Relaxed structures: HfTiO4

The crystal structure of HfTiO4 was changed from P-4m2 to P21/c or Cmmm. The composition was held, and the atoms and the lattice relaxed within each structure's symmetry.

HfTiO4 (P21/c), relaxed in PBE (VASP):
{"group": "P2_1/c", "cell": {"a": 5.651, "b": 4.768, "c": 5.667, "beta": 113.54}, "sites": [["Hf", "2a", 0, 0, 0], ["O", "4e", 0.1621, 0.6835, 0.8613], ["O", "4e", 0.3588, 0.2026, 0.166], ["Ti", "2d", 0.5, 0, 0.5]]}

HfTiO4 (Cmmm), unstable to distortion according to a learned potential, relaxed in PBE (VASP):
{"group": "Cmmm", "cell": {"a": 6.682, "b": 6.737, "c": 3.113}, "sites": [["Hf", "2b", 0, 0.5, 0], ["O", "4h", 0.2039, 0.5, 0.5], ["O", "4i", 0, 0.1876, 0], ["Ti", "2d", 0, 0, 0.5]]}
